Relaxed structures: C8H6S2

In C8H6S2, every S atom was replaced by O, Se or Te. Each began in the structure of C8H6S2, and the atoms and the lattice relaxed within its symmetry.

C8H6S2 (P21/c), relaxed in r2SCAN+D4 (our DFT code):
{"group": "P2_1/c", "cell": {"a": 8.365, "b": 5.825, "c": 8.011, "beta": 108.82}, "sites": [["C", "4e", 0.0787, 0.5241, 0.0677], ["C", "4e", 0.1235, 0.7134, 0.176], ["C", "4e", 0.2897, 0.7008, 0.2955], ["C", "4e", 0.3711, 0.5033, 0.2772], ["H", "4e", 0.0392, 0.6435, 0.6695], ["H", "4e", 0.3466, 0.6671, 0.8911], ["H", "4e", 0.4973, 0.0522, 0.8499], ["S", "4e", 0.2445, 0.1693, 0.6152]]}

C8H6O2 (P21/c), relaxed in HSE06+D3 (VASP):
{"group": "P2_1/c", "cell": {"a": 7.643, "b": 5.182, "c": 9.374, "beta": 117.58}, "sites": [["C", "4e", 0.0736, 0.5533, 0.0739], ["C", "4e", 0.0798, 0.7326, 0.6605], ["C", "4e", 0.2686, 0.7343, 0.7987], ["C", "4e", 0.3636, 0.5526, 0.2864], ["H", "4e", 0.0358, 0.0918, 0.8706], ["H", "4e", 0.3255, 0.5929, 0.8938], ["H", "4e", 0.4911, 0.5256, 0.6421], ["O", "4e", 0.2466, 0.0792, 0.6496]]}

C8H6O2 (P21/c), relaxed in r2SCAN+D3(BJ) (our DFT code):
{"group": "P2_1/c", "cell": {"a": 7.454, "b": 5.229, "c": 8.97, "beta": 114.59}, "sites": [["C", "4e", 0.0726, 0.5536, 0.0734], ["C", "4e", 0.0809, 0.7273, 0.6594], ["C", "4e", 0.267, 0.7312, 0.7975], ["C", "4e", 0.3591, 0.5497, 0.2864], ["H", "4e", 0.0317, 0.0823, 0.8727], ["H", "4e", 0.3248, 0.5874, 0.8917], ["H", "4e", 0.4984, 0.5325, 0.6422], ["O", "4e", 0.2423, 0.0843, 0.6499]]}

C8H6O2 (P21/c), relaxed in r2SCAN+D4 (our DFT code):
{"group": "P2_1/c", "cell": {"a": 7.51, "b": 5.178, "c": 9.105, "beta": 115.71}, "sites": [["C", "4e", 0.0725, 0.5545, 0.0735], ["C", "4e", 0.0784, 0.7269, 0.6596], ["C", "4e", 0.2655, 0.7281, 0.7978], ["C", "4e", 0.3605, 0.5548, 0.2866], ["H", "4e", 0.0365, 0.0839, 0.8725], ["H", "4e", 0.322, 0.584, 0.8924], ["H", "4e", 0.4952, 0.5248, 0.6418], ["O", "4e", 0.2447, 0.0806, 0.6499]]}

C8H6Se2 (P21/c), relaxed in HSE06+D3 (VASP):
{"group": "P2_1/c", "cell": {"a": 9.206, "b": 5.899, "c": 8.081, "beta": 112.16}, "sites": [["C", "4e", 0.0783, 0.5174, 0.0643], ["C", "4e", 0.1344, 0.6911, 0.1839], ["C", "4e", 0.2961, 0.6792, 0.2933], ["C", "4e", 0.3725, 0.0035, 0.7629], ["H", "4e", 0.0603, 0.6711, 0.6942], ["H", "4e", 0.3534, 0.6939, 0.8937], ["H", "4e", 0.4941, 0.0502, 0.83], ["Se", "4e", 0.2396, 0.1878, 0.5849]]}

C8H6Se2 (P21/c), relaxed in r2SCAN+D4 (our DFT code):
{"group": "P2_1/c", "cell": {"a": 9.104, "b": 5.837, "c": 7.903, "beta": 111.96}, "sites": [["C", "4e", 0.0788, 0.5177, 0.0648], ["C", "4e", 0.1366, 0.6943, 0.1867], ["C", "4e", 0.2999, 0.6823, 0.2967], ["C", "4e", 0.3773, 0.0034, 0.7658], ["H", "4e", 0.0618, 0.6662, 0.6972], ["H", "4e", 0.3583, 0.6889, 0.8984], ["H", "4e", 0.4999, 0.0512, 0.8339], ["Se", "4e", 0.2421, 0.1914, 0.5849]]}

C8H6Te2 (P21/c), relaxed in r2SCAN+D4 (our DFT code):
{"group": "P2_1/c", "cell": {"a": 9.617, "b": 5.897, "c": 8.22, "beta": 111.41}, "sites": [["C", "4e", 0.0788, 0.0093, 0.5211], ["C", "4e", 0.154, 0.1696, 0.4636], ["C", "4e", 0.312, 0.1585, 0.523], ["C", "4e", 0.3818, 0.5122, 0.1351], ["H", "4e", 0.0939, 0.1973, 0.874], ["H", "4e", 0.3741, 0.2181, 0.9785], ["H", "4e", 0.4996, 0.0457, 0.3113], ["Te", "4e", 0.2316, 0.715, 0.1909]]}

C8H6Se2 (P21/c), held on the lattice of C8H6S2, relaxed in HSE06+D3 (VASP):
{"group": "P2_1/c", "cell": {"a": 8.508, "b": 5.824, "c": 8.215, "beta": 109.61}, "sites": [["C", "4e", 0.0786, 0.5189, 0.0669], ["C", "4e", 0.1262, 0.6982, 0.1806], ["C", "4e", 0.2915, 0.686, 0.2989], ["C", "4e", 0.3785, 0.0024, 0.7811], ["H", "4e", 0.0434, 0.6604, 0.6807], ["H", "4e", 0.3433, 0.683, 0.8957], ["H", "4e", 0.4958, 0.5514, 0.6441], ["Se", "4e", 0.253, 0.1919, 0.6053]]}

C8H6Se2 (P21/c), held on the lattice of C8H6S2, relaxed in r2SCAN+D4 (our DFT code):
{"group": "P2_1/c", "cell": {"a": 8.361, "b": 5.817, "c": 8.022, "beta": 108.82}, "sites": [["C", "4e", 0.0791, 0.5189, 0.067], ["C", "4e", 0.1288, 0.7, 0.182], ["C", "4e", 0.2956, 0.6863, 0.3011], ["C", "4e", 0.3831, 0.0048, 0.7837], ["H", "4e", 0.0458, 0.6566, 0.6813], ["H", "4e", 0.349, 0.6818, 0.8986], ["H", "4e", 0.4906, 0.5559, 0.6404], ["Se", "4e", 0.2547, 0.1964, 0.6062]]}
